Computed properties of YGa2AlO6 (R3)

YGa2AlO6 was derived from ScGa2AlO6 (R3; itself made from Al2O3 by substitution) by replacing Sc by Y.

Structure relaxed by PBEsol in the program VASP. Also run on that structure: r2SCAN (GPAW) and PBE (GPAW). Relaxed separately: the machine-learned potential SevenNet-l3i5.

Computing times, on virtual CPUs of a shared server
Method | k-points | One run
PBEsol (VASP) | 6×6×6 | not given
PBE (GPAW) | 6×6×6 | 5.8 min on 2 CPUs
r2SCAN (GPAW) | 6×6×6 | 9.5 min on 4 CPUs
SevenNet-l3i5 | n/a | under 1 s on 1 CPU
One run is the wall time to compute the 10-atom cell from scratch, at fixed geometry with those k-points, plus any analysis of its bands, orbitals and charges, which differs between methods.

In r2SCAN and PBE, the valence edge lies off the points of symmetry and was only roughly located, which at times puts the hole mass 10% or more off.

The crystal is trigonal, R3 (No. 146, hexagonal axes), with a = 5.136 Å, c = 13.712 Å. Its sites are O 9b (0.3226, 0.3199, 0.2448), 9b (0.3638, 0.0787, 0.0866); Al 3a (0, 0, 0.8473); Y 3a (0, 0, 0.3692); Ga 3a (0, 0, 0.1502), 3a (0, 0, 0.6392). Y has 6 O at 2.16 to 2.37 Å; Al has 6 O at 1.94 Å; Ga has 6 O at 1.91 to 2.13 Å.

Property | Method and value
Band gap (eV) | PBEsol gives 3.23, r2SCAN gives 3.98, PBE gives 3.33
Formation energy (eV/atom) | PBEsol gives −2.620, SevenNet-l3i5 gives −2.484
Volume per atom (Å³) | PBEsol gives 10.44, SevenNet-l3i5 gives 10.84
Bulk modulus (GPa) | SevenNet-l3i5 gives 163
Harmonic-mean electron mass (m_e) | PBEsol gives 0.336, r2SCAN gives 0.357, PBE gives 0.342
Harmonic-mean hole mass (m_e) | r2SCAN gives 2.47, PBE gives 2.45

In PBEsol the gap is indirect; the valence edge is mainly O p; the conduction edge is mainly Ga s and O s.

At 0 K, SevenNet-l3i5 finds no imaginary vibration in a supercell of 80 atoms.